Relaxed structures: La3Pd2CuIn3

One point defect at a time was put into La3Pd2CuIn3: In vacancy; Cu-on-In antisite; Pd-on-In antisite. The perfect cell has 27 atoms. Its lattice was held, and the atoms relaxed.

La3Pd2CuIn3 (P31m), relaxed in r2SCAN:
{"group": "P31m", "cell": {"a": 7.723, "c": 4.168}, "sites": [["Cu", "1a", 0, 0, 0.0003], ["In", "3c", 0, 0.2379, 0.5], ["La", "3c", 0, 0.5839, 0.9997], ["Pd", "2b", "1/3", "2/3", 0.5002]]}

La3Pd2CuIn3 (P31m), relaxed in PBEsol:
{"group": "P31m", "cell": {"a": 7.595, "c": 4.146}, "sites": [["Cu", "1a", 0, 0, 0.0004], ["In", "3c", 0, 0.24, 0.5], ["La", "3c", 0, 0.5843, 0.9997], ["Pd", "2b", "1/3", "2/3", 0.5003]]}

A neutral In vacancy in La3Pd2CuIn3 (P31m), 27-atom cell, relaxed in r2SCAN:
26
Lattice="7.7225 0 4.1677 -3.8613 6.6879 4.1677 -3.8613 -6.6879 4.1677" pbc="T T T"
In -1.839 0 1.992
In 0.894 -1.606 2.142
In 0.894 1.606 2.142
La 3.241 0 4.119
La -1.637 -2.785 4.16
Cu -0.084 0 4.165
La -1.637 2.785 4.16
Pd 3.865 -2.257 6.223
In 0.952 -1.583 6.185
In 0.952 1.583 6.185
Pd 3.865 2.257 6.223
Pd -0.138 -4.316 6.275
Pd -3.872 -2.244 6.261
In -1.829 0 6.325
Pd -3.872 2.244 6.261
Pd -0.138 4.316 6.275
La 2.251 -3.899 8.318
Cu 0.135 0 8.311
La 3.271 0 8.328
La 2.251 3.899 8.318
La -1.592 -2.708 8.377
Cu -7.63 0 8.35
La -4.482 0 8.382
La -1.592 2.708 8.377
In 0.954 -1.551 10.423
In 0.954 1.551 10.423

A neutral In vacancy in La3Pd2CuIn3 (P31m), 27-atom cell, relaxed in PBEsol:
26
Lattice="7.5954 0 4.1457 -3.7977 6.5778 4.1457 -3.7977 -6.5778 4.1457" pbc="T T T"
In -1.826 0 1.999
In 0.883 -1.594 2.13
In 0.883 1.594 2.13
La -1.609 -2.74 4.141
Cu -0.076 0 4.143
La 3.194 0 4.089
La -1.609 2.74 4.141
Pd -0.123 -4.254 6.244
Pd -3.807 -2.201 6.23
Pd 3.806 -2.219 6.189
In 0.948 -1.569 6.153
In 0.948 1.569 6.153
Pd -3.807 2.201 6.23
Pd 3.806 2.219 6.189
Pd -0.123 4.254 6.244
In -1.821 0 6.275
La 2.214 -3.84 8.27
La -1.567 -2.657 8.332
Cu -7.515 0 8.308
La -4.405 0 8.349
Cu 0.117 0 8.264
La 3.203 0 8.282
La -1.567 2.657 8.332
La 2.214 3.84 8.27
In 0.936 -1.536 10.369
In 0.936 1.536 10.369

A neutral Cu-on-In antisite in La3Pd2CuIn3 (P31m), 27-atom cell, relaxed in r2SCAN:
27
Lattice="7.7225 0 4.1677 -3.8613 6.6879 4.1677 -3.8613 -6.6879 4.1677" pbc="T T T"
In 0.906 -1.601 2.109
In -1.845 0 2.064
In 0.906 1.601 2.109
La 3.275 0 4.114
La -1.621 -2.795 4.168
Cu -0.02 0 4.165
La -1.621 2.795 4.168
Pd -3.875 -2.238 6.249
Pd 3.859 -2.234 6.243
In 0.935 -1.583 6.22
In 0.935 1.583 6.22
Pd -3.875 2.238 6.249
Pd 3.859 2.234 6.243
Pd -0.029 -4.434 6.26
In -1.84 0 6.271
Pd -0.029 4.434 6.26
La 2.238 -3.936 8.309
La 3.215 0 8.337
La 2.238 3.936 8.309
La -1.603 -2.721 8.369
La -4.458 0 8.386
Cu -0.026 0 8.361
La -1.603 2.721 8.369
In 0.91 -1.567 10.426
Cu -1.71 0 10.413
In 0.91 1.567 10.426
Cu -0.034 0 12.477

A neutral Cu-on-In antisite in La3Pd2CuIn3 (P31m), 27-atom cell, relaxed in PBEsol:
27
Lattice="7.5954 0 4.1457 -3.7977 6.5778 4.1457 -3.7977 -6.5778 4.1457" pbc="T T T"
In 0.903 -1.587 2.095
In -1.828 0 2.065
In 0.903 1.587 2.095
La -1.587 -2.749 4.145
Cu -0.012 0 4.143
La 3.222 0 4.094
Cu 7.559 0 4.125
La -1.587 2.749 4.145
Pd -0.011 -4.377 6.227
Pd -3.808 -2.198 6.214
Pd 3.8 -2.199 6.212
In 0.927 -1.573 6.192
In -1.827 0 6.226
In 0.927 1.573 6.192
Pd -3.808 2.198 6.214
Pd 3.8 2.199 6.212
Pd -0.011 4.377 6.227
La 2.204 -3.876 8.265
La -1.575 -2.674 8.323
La -4.385 0 8.344
Cu -0.033 0 8.313
La 3.154 0 8.291
La -1.575 2.674 8.323
La 2.204 3.876 8.265
In 0.894 -1.551 10.37
Cu -1.746 0 10.359
In 0.894 1.551 10.37

A neutral Pd-on-In antisite in La3Pd2CuIn3 (P31m), 27-atom cell, relaxed in r2SCAN:
27
Lattice="7.7225 0 4.1677 -3.8613 6.6879 4.1677 -3.8613 -6.6879 4.1677" pbc="T T T"
In 0.904 -1.611 2.124
In -1.841 0 2.066
In 0.904 1.611 2.124
La 3.263 0 4.111
La -1.627 -2.798 4.169
Cu -0.024 0 4.17
La -1.627 2.798 4.169
Pd 3.86 -2.239 6.233
In 0.938 -1.597 6.218
In 0.938 1.597 6.218
Pd 3.86 2.239 6.233
Pd -0.07 -4.405 6.269
Pd -3.869 -2.236 6.251
In -1.838 0 6.261
Pd -3.869 2.236 6.251
Pd -0.07 4.405 6.269
La 2.24 -3.966 8.288
Cu -7.698 0 8.335
Cu 0.034 0 8.332
La 3.23 0 8.325
La 2.24 3.966 8.288
La -1.605 -2.69 8.39
La -4.454 0 8.398
La -1.605 2.69 8.39
In 0.916 -1.565 10.418
Pd -1.767 0 10.408
In 0.916 1.565 10.418

A neutral Pd-on-In antisite in La3Pd2CuIn3 (P31m), 27-atom cell, relaxed in PBEsol:
27
Lattice="7.5954 0 4.1457 -3.7977 6.5778 4.1457 -3.7977 -6.5778 4.1457" pbc="T T T"
In 0.896 -1.598 2.112
In -1.825 0 2.066
In 0.896 1.598 2.112
La -1.596 -2.751 4.148
Cu -0.019 0 4.147
La 3.212 0 4.086
La -1.596 2.751 4.148
Pd -0.055 -4.342 6.235
Pd -3.807 -2.194 6.217
Pd 3.802 -2.2 6.201
In 0.929 -1.582 6.186
In -1.828 0 6.218
In 0.929 1.582 6.186
Pd -3.807 2.194 6.217
Pd 3.802 2.2 6.201
Pd -0.055 4.342 6.235
La 2.204 -3.904 8.243
La 2.204 3.904 8.243
La -1.579 -2.645 8.344
Cu -7.571 0 8.299
Cu 0.026 0 8.282
La 3.167 0 8.28
La -1.579 2.645 8.344
La -4.381 0 8.358
In 0.896 -1.551 10.362
Pd -1.756 0 10.358
In 0.896 1.551 10.362
